Crystal record: Li3NbO4 (I-42m)

Li3NbO4 was built from Cu3VO4 (I-42m) by replacing Cu by Li, then replacing V by Nb.

PBEsol: plane-wave DFT (VASP), gave the structure
HSE06: hybrid DFT (VASP), relaxed for itself
PET-OMat-S: machine-learned potential, relaxed for itself
r2SCAN: meta-GGA DFT (VASP), relaxed for itself

Computing times, on virtual CPUs of a shared Intel Xeon server
Method | k-points | One run
PBEsol (VASP) | 8×8×8 | not given
r2SCAN (VASP) | 8×8×8 | not given
r2SCAN-L (VASP) | 8×8×8 | not given
DD-r2SCANH (VASP) | 5×5×5 | not given
HSE06 (VASP) | 4×4×4 | not given
RPA@r2SCAN (VASP) | n/a | not given
PET-OMat-S | n/a | under 1 s on 1 CPU
PBEsol+DMFT (w2dynamics) | 12×12×12 | 12 min on 8 CPUs
One run is the wall time to compute the 8-atom cell from scratch, at fixed geometry with those k-points, plus any analysis of its bands, orbitals and charges, which differs between methods. One run of DD-r2SCANH (VASP) leaves out the run for its permittivity. Semilocal runs correct the energies, forces and stresses of HSE06 (VASP) for a coarse k-mesh, and a single run's time leaves them out. The RPA's time for a cell covers about twenty starts of its program, on the primitive cell and several k-meshes, which count as one run. DMFT's k-points and times are for primitive cells, which can have fewer atoms, and one run covers its bands and all the iterations of its loop.

The HSE06 k-mesh is coarse, which can put its gap about 0.05 eV off.

data_Li3NbO4
_symmetry_space_group_name_H-M 'I-42m'
_symmetry_Int_Tables_number 121
_cell_length_a 4.507
_cell_length_b 4.507
_cell_length_c 8.91
_cell_angle_alpha 90
_cell_angle_beta 90
_cell_angle_gamma 90
loop_
_atom_site_label
_atom_site_fract_x
_atom_site_fract_y
_atom_site_fract_z
O1 0.2625 0.2625 0.1198
Nb1 0 0 0.5
Li1 0 0 0
Li2 0 0.5 0.25

Li has 4 O at 1.97 to 1.98 Å; Nb has 4 O at 1.85 Å.

At 0 K, PBEsol finds no imaginary vibration at the zone centre. The RPA's numerical error is about 5 meV per atom in a crystal with a clear gap and 15 in one without, or at times three times that, so it doesn't resolve smaller differences. In RPA@r2SCAN (VASP), at the PBEsol geometry and so with some strain energy, this crystal's formation energy from the elements is −2.536 eV/atom.

Property | Method and value
Band gap (eV) | PBEsol gives 5.31, HSE06 gives 7.10, r2SCAN gives 5.84
Formation energy (eV/atom) | PBEsol gives −2.466, HSE06 gives −2.524, r2SCAN gives −2.646
Volume per atom (Å³) | PBEsol gives 11.31, HSE06 gives 11.37, PET-OMat-S gives 11.83, r2SCAN gives 11.29
Mean static permittivity | PBEsol gives 6.4
Bulk modulus (GPa) | PBEsol gives 64, PET-OMat-S gives 59
Harmonic-mean electron mass (m_e) | PBEsol gives 2.473, HSE06 gives 2.255
Harmonic-mean hole mass (m_e) | HSE06 gives 1.99, r2SCAN gives 2.20
Mean electronic permittivity | PBEsol gives 3.23
Shear modulus (GPa) | PBEsol gives 32, PET-OMat-S gives 34

In PBEsol the gap is direct; the valence edge is mainly O p; the conduction edge is mainly Nb d. Dynamical mean-field theory (PBEsol+DMFT in w2dynamics; U = 3.1 eV and J = 0.48 eV on Nb d; a static U of 8 eV on O p) describes the paramagnet at 600 K. Such results depend on U and J, and a gap is typically 0.6 eV off. The paramagnet is an insulator, whose states are 1% Nb d just below the gap and 74% just above. It has a gap of about 6.3 eV and no large unscreened d moment.